Relaxed structures: TiBr2I

One point defect at a time was put into TiBr2I: Br vacancy (site 2 of 3); I interstitial; O interstitial. The perfect cell has 32 atoms. Its lattice was held, and the atoms relaxed.

TiBr2I (Amm2), relaxed in r2SCAN+D3(BJ):
{"group": "Amm2", "cell": {"a": 6.113, "b": 12.138, "c": 6.731}, "sites": [["Br", "2a", 0, 0, 0.7034], ["Br", "2b", 0.5, 0, 0.3124], ["Br", "4e", 0.5, 0.1499, 0.8335], ["I", "4d", 0, 0.1599, 0.1686], ["Ti", "4c", 0.2763, 0, 0.9987]]}

TiBr2I (Amm2), relaxed in rVV10:
{"group": "Amm2", "cell": {"a": 6.148, "b": 12.063, "c": 6.681}, "sites": [["Br", "2a", 0, 0, 0.695], ["Br", "2b", 0.5, 0, 0.3188], ["Br", "4e", 0.5, 0.1526, 0.8302], ["I", "4d", 0, 0.1637, 0.1726], ["Ti", "4c", 0.2717, 0, 0.9991]]}

A neutral Br vacancy (site 2 of 3) in TiBr2I (Amm2), 32-atom cell, relaxed in r2SCAN+D3(BJ):
{"group": "Amm2", "cell": {"a": 12.138, "b": 12.225, "c": 13.462}, "sites": [["Br", "2a", 0, 0, 0.5982], ["Br", "2b", 0.5, 0, 0.3419], ["Br", "2b", 0.5, 0, 0.8414], ["Br", "4c", 0.1424, 0, 0.3208], ["Br", "4c", 0.1494, 0, 0.8232], ["Br", "4c", 0.3491, 0, 0.5814], ["Br", "4c", 0.35, 0, 0.0815], ["Br", "4d", 0, 0.2342, 0.918], ["Br", "4e", 0.5, 0.25, 0.1464], ["I", "8f", 0.1595, 0.2415, 0.1628], ["I", "8f", 0.3397, 0.2498, 0.4137], ["Ti", "4d", 0, 0.1302, 0.751], ["Ti", "4d", 0, 0.1481, 0.2732], ["Ti", "4e", 0.5, 0.1111, 0.4993], ["Ti", "4e", 0.5, 0.1113, 0.9985]]}

A neutral Br vacancy (site 2 of 3) in TiBr2I (Amm2), 32-atom cell, relaxed in rVV10:
{"group": "Amm2", "cell": {"a": 12.063, "b": 12.296, "c": 13.363}, "sites": [["Br", "2a", 0, 0, 0.5927], ["Br", "2b", 0.5, 0, 0.3386], ["Br", "2b", 0.5, 0, 0.8382], ["Br", "4c", 0.1464, 0, 0.326], ["Br", "4c", 0.1543, 0, 0.8218], ["Br", "4c", 0.3457, 0, 0.5829], ["Br", "4c", 0.3471, 0, 0.0833], ["Br", "4d", 0, 0.232, 0.9206], ["Br", "4e", 0.5, 0.2497, 0.6504], ["I", "8f", 0.1613, 0.2392, 0.1606], ["I", "8f", 0.3363, 0.2498, 0.4117], ["Ti", "4d", 0, 0.129, 0.7495], ["Ti", "4d", 0, 0.1463, 0.2754], ["Ti", "4e", 0.5, 0.1121, 0.4993], ["Ti", "4e", 0.5, 0.1129, 0.9985]]}

A neutral I interstitial in TiBr2I (Amm2), 32-atom cell, relaxed in r2SCAN+D3(BJ):
33
Lattice="6.1125 0 6.7309 6.1125 0 -6.7309 0 12.138 0" pbc="T T T"
I 6.15 7.939 -4.683
Br 6.052 0.051 -4.625
I 6.198 3.9 -4.446
Ti 4.68 5.922 -3.54
Ti 7.575 5.993 -3.4
Br 3.056 7.748 -2.845
Br 3.056 4.317 -2.3
Br 9.169 4.274 -2.281
Br 9.169 7.682 -2.245
Br 3.056 0.489 -1.942
Br 9.169 0.708 -1.841
Br 6.031 6.105 -1.389
I 6.384 10.367 -1.214
I 6.021 2.022 -0.921
Br 3.056 9.816 -0.584
Ti 7.774 0.2 0.144
Ti 10.564 0.2 0.144
Ti 1.711 11.902 0.17
Ti 4.402 11.902 0.17
Br 3.056 1.727 1.188
Br 9.169 5.686 1.162
Br 9.169 10.465 1.154
Br 3.056 5.969 1.302
Br 9.169 1.901 1.45
I 6.075 7.939 2.047
Br 6.173 0.051 2.106
I 6.027 3.9 2.285
I 3.056 10.633 2.411
Ti 7.545 5.922 3.191
Ti 4.65 5.993 3.331
Br 6.194 6.105 5.342
I 5.841 10.367 5.517
I 6.204 2.022 5.81

A neutral I interstitial in TiBr2I (Amm2), 32-atom cell, relaxed in rVV10:
33
Lattice="6.1478 0 6.6813 6.1478 0 -6.6813 0 12.0631 0" pbc="T T T"
I 6.21 7.933 -4.677
Br 6.082 0.053 -4.54
I 6.23 3.876 -4.426
Ti 4.64 5.911 -3.532
Ti 7.681 5.976 -3.376
Br 3.074 7.834 -2.95
Br 9.222 4.21 -2.232
Br 3.074 4.297 -2.216
Br 9.222 7.67 -2.135
Br 3.074 0.367 -1.968
Br 9.222 0.767 -1.852
Br 6.049 6.11 -1.363
I 6.417 10.254 -1.239
I 6.028 2.027 -0.956
Br 3.074 9.609 -0.467
Ti 7.814 0.196 0.14
Ti 10.629 0.196 0.14
Ti 1.706 11.79 0.192
Ti 4.442 11.79 0.192
Br 9.222 5.608 1.072
Br 9.222 10.345 1.134
Br 3.074 1.741 1.175
Br 3.074 5.945 1.228
Br 9.222 1.906 1.492
I 6.086 7.933 2.004
Br 6.214 0.053 2.141
I 6.065 3.876 2.255
I 3.074 10.559 2.488
Ti 7.656 5.911 3.15
Ti 4.615 5.976 3.306
Br 6.247 6.11 5.318
I 5.879 10.254 5.443
I 6.267 2.027 5.725

A neutral O interstitial in TiBr2I (Amm2), 32-atom cell, relaxed in r2SCAN+D3(BJ):
33
Lattice="6.1125 0 6.7309 6.1125 0 -6.7309 0 12.138 0" pbc="T T T"
Br 6.111 11.941 -4.675
I 5.982 4.212 -4.495
I 6.063 8.013 -4.499
Ti 4.336 6.1 -3.33
Ti 7.744 6.105 -3.321
Br 3.432 11.481 -2.563
Br 9.148 7.957 -2.325
Br 3.01 4.238 -2.242
Br 2.973 7.87 -2.186
Br 9.384 11.868 -2.14
Br 9.109 4.426 -1.991
I 6.377 1.793 -1.477
Br 6.036 6.082 -1.346
I 6.337 9.912 -1.168
Ti 4.682 12.041 -0.602
O 3.426 1.166 -0.251
Ti 7.906 11.946 -0.12
Ti 10.714 11.847 -0.031
Ti 1.992 0.698 0.67
Br 9.297 1.637 0.944
Br 9.226 10.135 1.042
Br 3.113 10.603 0.991
Br 2.996 5.957 1.308
Br 9.077 6.123 1.292
Br 6.118 0.059 1.698
I 6.041 7.987 2.234
I 6.044 4.072 2.293
Br 2.642 2.135 2.375
Ti 4.378 6.068 3.404
Ti 7.727 6.055 3.408
Br 6.067 6.074 5.395
I 6.204 10.067 5.553
I 6.363 1.82 5.684

A neutral O interstitial in TiBr2I (Amm2), 32-atom cell, relaxed in rVV10:
33
Lattice="6.1478 0 6.6813 6.1478 0 -6.6813 0 12.0631 0" pbc="T T T"
Br 6.137 11.884 -4.6
I 6.01 4.148 -4.511
I 6.108 8.004 -4.497
Ti 4.394 6.058 -3.314
Ti 7.766 6.061 -3.308
Br 3.419 11.386 -2.565
Br 9.212 7.936 -2.31
Br 3.035 4.16 -2.229
Br 2.997 7.824 -2.129
Br 9.417 11.78 -2.149
Br 9.177 4.396 -1.923
I 6.408 1.85 -1.45
Br 6.075 6.024 -1.289
I 6.367 9.811 -1.173
Ti 4.725 11.959 -0.595
O 3.446 1.186 -0.265
Ti 7.904 11.889 -0.106
Ti 10.781 11.779 -0.029
Ti 2.001 0.712 0.655
Br 9.343 1.672 0.964
Br 9.272 10.033 1.038
Br 3.116 10.499 1.015
Br 3.023 5.908 1.25
Br 9.129 6.113 1.239
Br 6.146 0.048 1.766
I 6.085 3.991 2.234
I 6.082 7.985 2.2
Br 2.685 2.154 2.388
Ti 4.448 6.02 3.368
Ti 7.745 6.004 3.374
Br 6.115 6.025 5.406
I 6.255 9.992 5.488
I 6.385 1.844 5.591
